Relaxed structures: Ba2UCuO6

In Ba2UCuO6, every Cu atom was replaced by Cr, Mn, Co or Cd. Each began in the structure of Ba2UCuO6, and the atoms and the lattice relaxed within its symmetry.

Ba2UCuO6 (I4/mmm), spin-polarized, relaxed in PBEsol:
{"group": "I4/mmm", "cell": {"a": 5.726, "c": 8.869}, "sites": [["Ba", "4d", 0, 0.5, 0.25], ["Cu", "2b", 0, 0, 0.5], ["O", "4e", 0, 0, 0.2283], ["O", "8h", 0.2419, 0.2419, 0.5], ["U", "2a", 0, 0, 0]]}

Ba2UCuO6 (I4/mmm), spin-polarized, relaxed in r2SCAN:
{"group": "I4/mmm", "cell": {"a": 5.769, "c": 8.928}, "sites": [["Ba", "4d", 0, 0.5, 0.25], ["Cu", "2b", 0, 0, 0.5], ["O", "4e", 0, 0, 0.2268], ["O", "8h", 0.2422, 0.2422, 0.5], ["U", "2a", 0, 0, 0]]}

Ba2UCuO6 (I4/mmm), spin-polarized, relaxed in CAM-B3LYP:
{"group": "I4/mmm", "cell": {"a": 5.781, "c": 9.008}, "sites": [["Ba", "4d", 0, 0.5, 0.25], ["Cu", "2b", 0, 0, 0.5], ["O", "4e", 0, 0, 0.2218], ["O", "8h", 0.2431, 0.2431, 0.5], ["U", "2a", 0, 0, 0]]}

Ba2UCdO6 (Fm-3m), unstable to distortion according to a learned potential, relaxed in CAM-B3LYP:
{"group": "Fm-3m", "cell": {"a": 8.663}, "sites": [["Ba", "8c", 0.25, 0.25, 0.25], ["Cd", "4b", 0, 0, 0.5], ["O", "24e", 0, 0, 0.2379], ["U", "4a", 0, 0, 0]]}
